Relaxed structures: IrAu2Zn5

One point defect at a time was put into IrAu2Zn5: Zn vacancy (next to 4 Ir and 8 Zn); Zn-on-Au antisite; B interstitial. The perfect cell has 32 atoms. Its lattice was held, and the atoms relaxed.

IrAu2Zn5 (C2/m), relaxed in r2SCAN:
{"group": "C2/m", "cell": {"a": 5.681, "b": 5.681, "c": 7.799, "beta": 111.36}, "sites": [["Au", "4i", 0.2478, 0, 0.4961], ["Ir", "2a", 0, 0, 0], ["Zn", "2b", 0, 0.5, 0], ["Zn", "8j", 0.1316, 0.2503, 0.7632]]}

IrAu2Zn5 (C2/m), relaxed in PBEsol:
{"group": "C2/m", "cell": {"a": 5.636, "b": 5.636, "c": 7.789, "beta": 111.21}, "sites": [["Au", "4i", 0.2461, 0, 0.4927], ["Ir", "2a", 0, 0, 0], ["Zn", "2b", 0, 0.5, 0], ["Zn", "8j", 0.1312, 0.2502, 0.7623]]}

A neutral Zn vacancy (next to 4 Ir and 8 Zn) in IrAu2Zn5 (C2/m), 32-atom cell, relaxed in r2SCAN:
{"group": "C2/m", "cell": {"a": 11.361, "b": 11.361, "c": 7.799, "beta": 111.36}, "sites": [["Au", "4i", 0.1143, 0, 0.4698], ["Au", "4i", 0.1341, 0.5, 0.5178], ["Au", "8j", 0.1217, 0.246, 0.4859], ["Ir", "4g", 0, 0.2698, 0], ["Ir", "4i", 0.2296, 0.5, 0.9942], ["Zn", "2b", 0, 0.5, 0], ["Zn", "4e", 0.25, 0.25, 0], ["Zn", "8j", 0.0627, 0.3722, 0.7477], ["Zn", "8j", 0.0691, 0.117, 0.7956], ["Zn", "8j", 0.1643, 0.1174, 0.1988], ["Zn", "8j", 0.1937, 0.3768, 0.2537]]}

A neutral Zn vacancy (next to 4 Ir and 8 Zn) in IrAu2Zn5 (C2/m), 32-atom cell, relaxed in PBEsol:
{"group": "C2/m", "cell": {"a": 11.272, "b": 11.272, "c": 7.789, "beta": 111.21}, "sites": [["Au", "4i", 0.1183, 0, 0.4848], ["Au", "4i", 0.1343, 0.5, 0.5194], ["Au", "8j", 0.1208, 0.2462, 0.4822], ["Ir", "4g", 0, 0.2683, 0], ["Ir", "4i", 0.2311, 0.5, 0.9947], ["Zn", "2b", 0, 0.5, 0], ["Zn", "4e", 0.25, 0.25, 0], ["Zn", "8j", 0.0635, 0.3723, 0.7487], ["Zn", "8j", 0.0678, 0.1167, 0.7918], ["Zn", "8j", 0.1658, 0.1172, 0.2036], ["Zn", "8j", 0.1931, 0.3759, 0.252]]}

A neutral Zn-on-Au antisite in IrAu2Zn5 (C2/m), 32-atom cell, relaxed in r2SCAN:
32
Lattice="-2.0084 -2.0084 7.2639 8.0335 0 0 0 8.0335 0" pbc="T T T"
Ir 0.018 0.018 0.022
Ir 3.998 3.998 0.006
Zn 6.029 6.029 0.004
Zn 2.018 -0.003 1.749
Zn 6.013 0 1.726
Zn -0.003 2.018 1.749
Zn 4.021 2.008 1.726
Zn 2.008 4.021 1.726
Zn 6.027 4.017 1.703
Zn 0 6.013 1.726
Zn 4.017 6.027 1.703
Au -0.003 -0.003 3.572
Au 4.019 -0.001 3.629
Au -0.001 4.019 3.629
Zn 4.018 4.018 3.605
Au 5.953 5.953 3.638
Au 2.081 2.081 3.66
Au 5.955 2.081 3.661
Au 2.081 5.955 3.661
Zn 1.996 0.004 5.506
Zn 6.036 -0.009 5.507
Zn 0.004 1.996 5.506
Zn -0.009 6.036 5.507
Zn 4.016 2.02 5.57
Zn 2.02 4.016 5.57
Zn 6.012 4.025 5.57
Zn 4.025 6.012 5.57
Ir 1.987 -1.988 7.256
Zn -0.004 -0.004 7.26
Zn 4.021 -0.005 7.255
Ir -1.988 1.987 7.256
Zn -0.005 4.021 7.255

A neutral Zn-on-Au antisite in IrAu2Zn5 (C2/m), 32-atom cell, relaxed in PBEsol:
32
Lattice="-1.9927 -1.9927 7.2613 7.9707 0 0 0 7.9707 0" pbc="T T T"
Ir 0.018 0.018 0.017
Zn 5.98 5.98 0.001
Zn 5.969 -0.003 1.73
Zn 3.987 2.002 1.734
Zn 2.002 3.987 1.734
Zn 5.97 3.988 1.713
Zn -0.003 5.969 1.73
Zn 3.988 5.97 1.713
Zn 1.999 -0.001 1.752
Zn -0.001 1.999 1.752
Au -0.004 -0.004 3.562
Au 3.987 -0.001 3.592
Au -0.001 3.987 3.592
Zn 3.987 3.987 3.618
Au 2.059 2.059 3.68
Au 5.914 2.059 3.674
Au 2.059 5.914 3.674
Au 5.912 5.912 3.66
Zn 1.985 0 5.496
Zn 5.984 -0.007 5.498
Zn 0 1.985 5.496
Zn -0.007 5.984 5.498
Zn 3.988 1.998 5.561
Zn 1.998 3.988 5.561
Zn 5.972 3.991 5.563
Zn 3.991 5.972 5.563
Ir 1.972 -1.972 7.256
Zn -0.002 -0.002 7.254
Zn 3.988 -0.003 7.259
Ir -1.972 1.972 7.256
Ir 1.974 1.974 7.257
Zn -0.003 3.988 7.259

A neutral B interstitial in IrAu2Zn5 (C2/m), 32-atom cell, relaxed in r2SCAN:
{"group": "P-1", "cell": {"a": 7.799, "b": 8.034, "c": 8.034, "alpha": 90.0, "beta": 104.92, "gamma": 104.92}, "sites": [["Au", "2i", 0.4767, 0.1128, 0.3681], ["Au", "2i", 0.4821, 0.1169, 0.8719], ["Au", "2i", 0.4838, 0.3675, 0.1166], ["Au", "2i", 0.4954, 0.6297, 0.3681], ["B", "1g", 0, 0.5, 0.5], ["Ir", "2i", 0.0025, 0.257, 0.4981], ["Ir", "2i", 0.0107, 0.2539, 0.0029], ["Zn", "2i", 0.0008, 0.0013, 0.2517], ["Zn", "2i", 0.0049, 0.4993, 0.2237], ["Zn", "2i", 0.2284, 0.0492, 0.0564], ["Zn", "2i", 0.2327, 0.8071, 0.3051], ["Zn", "2i", 0.2348, 0.0541, 0.5594], ["Zn", "2i", 0.2363, 0.3106, 0.8063], ["Zn", "2i", 0.2378, 0.8078, 0.8137], ["Zn", "2i", 0.2409, 0.3101, 0.3124], ["Zn", "2i", 0.2494, 0.5713, 0.0571], ["Zn", "2i", 0.2861, 0.5796, 0.5765]]}

A neutral B interstitial in IrAu2Zn5 (C2/m), 32-atom cell, relaxed in PBEsol:
{"group": "P-1", "cell": {"a": 7.789, "b": 7.971, "c": 7.971, "alpha": 90.0, "beta": 104.82, "gamma": 104.82}, "sites": [["Au", "2i", 0.48, 0.3673, 0.1162], ["Au", "2i", 0.4832, 0.1146, 0.3692], ["Au", "2i", 0.4865, 0.1189, 0.8734], ["Au", "2i", 0.4965, 0.6299, 0.3691], ["B", "1g", 0, 0.5, 0.5], ["Ir", "2i", 0.0016, 0.2537, 0.4979], ["Ir", "2i", 0.0117, 0.2525, 0.0033], ["Zn", "2i", 0, 0.0007, 0.2514], ["Zn", "2i", 0.0052, 0.4995, 0.2249], ["Zn", "2i", 0.2311, 0.0489, 0.0577], ["Zn", "2i", 0.2341, 0.8078, 0.3056], ["Zn", "2i", 0.2374, 0.0555, 0.5594], ["Zn", "2i", 0.2374, 0.3118, 0.8057], ["Zn", "2i", 0.239, 0.8079, 0.8139], ["Zn", "2i", 0.2417, 0.31, 0.3137], ["Zn", "2i", 0.2482, 0.5715, 0.0566], ["Zn", "2i", 0.2839, 0.5772, 0.5769]]}
